Zn3CdTe3Se (R3m)

This crystal was modelled from CdTe (F-43m) by replacing 75% of the Cd by Hg in an ordered pattern, then replacing Hg by Zn, then replacing 25% of the Te by Se in an ordered pattern.

How was it computed?
The geometry is from r2SCAN (VASP, 450 eV cutoff) under symmetry constraints. Single-point runs followed with the hybrid HSE06@PBE (GPAW). Values from PBEsol (GPAW) follow a separate relaxation.

Computing times, on virtual CPUs of a shared Intel Xeon server
Method | k-points | One run
r2SCAN (VASP) | 4×4×4 | not given
r2SCAN (GPAW) | 4×4×4 | 4.2 min on 4 CPUs
PBEsol (GPAW) | 4×4×4 | 2.5 min on 2 CPUs
GLLB-SC (GPAW) | 4×4×4 | 67 s on 2 CPUs
HSE06@PBE (GPAW) | 2×2×2 | 82 s on 2 CPUs
One run is the wall time to compute the 8-atom cell from scratch, at fixed geometry with those k-points, plus any analysis of its bands, orbitals and charges, which differs between methods.

Spin-orbit coupling is left out of the properties listed below, though the crystal holds Te.

Where are the atoms?
The crystal is trigonal, R3m (No. 160, hexagonal axes), with a = 8.638 Å, c = 10.623 Å. Its sites are Zn 9b (0.3213, 0.1607, 0.1696); Cd 3a (0, 0, 0.4897); Se 3a (0, 0, 0.2387); Te 9b (0.5063, 0.0126, 0.2543).

What does the calculation predict?
Property | Method and value
Band gap (eV) | r2SCAN gives 1.35, HSE06@PBE gives 1.65, PBEsol gives 0.86
Formation energy (eV/atom) | r2SCAN gives −0.603, PBEsol gives −0.435
Volume per atom (Å³) | r2SCAN gives 28.60, PBEsol gives 27.79
Harmonic-mean electron mass (m_e) | r2SCAN gives 0.111, PBEsol gives 0.078
Harmonic-mean hole mass (m_e) | r2SCAN gives 0.24, PBEsol gives 0.18

In r2SCAN the gap is direct in this ordered cell; the valence edge is mainly Te p; the conduction edge is mainly Zn s and Te s.

What is known of its stability?
At 0 K, the machine-learned potential PET-OMAD-S finds no imaginary vibration in a supercell of 64 atoms. Its r2SCAN energy of mixing from Zn3CdTe4 and Zn3CdSe4 in the P-43m structure is +16 meV/atom.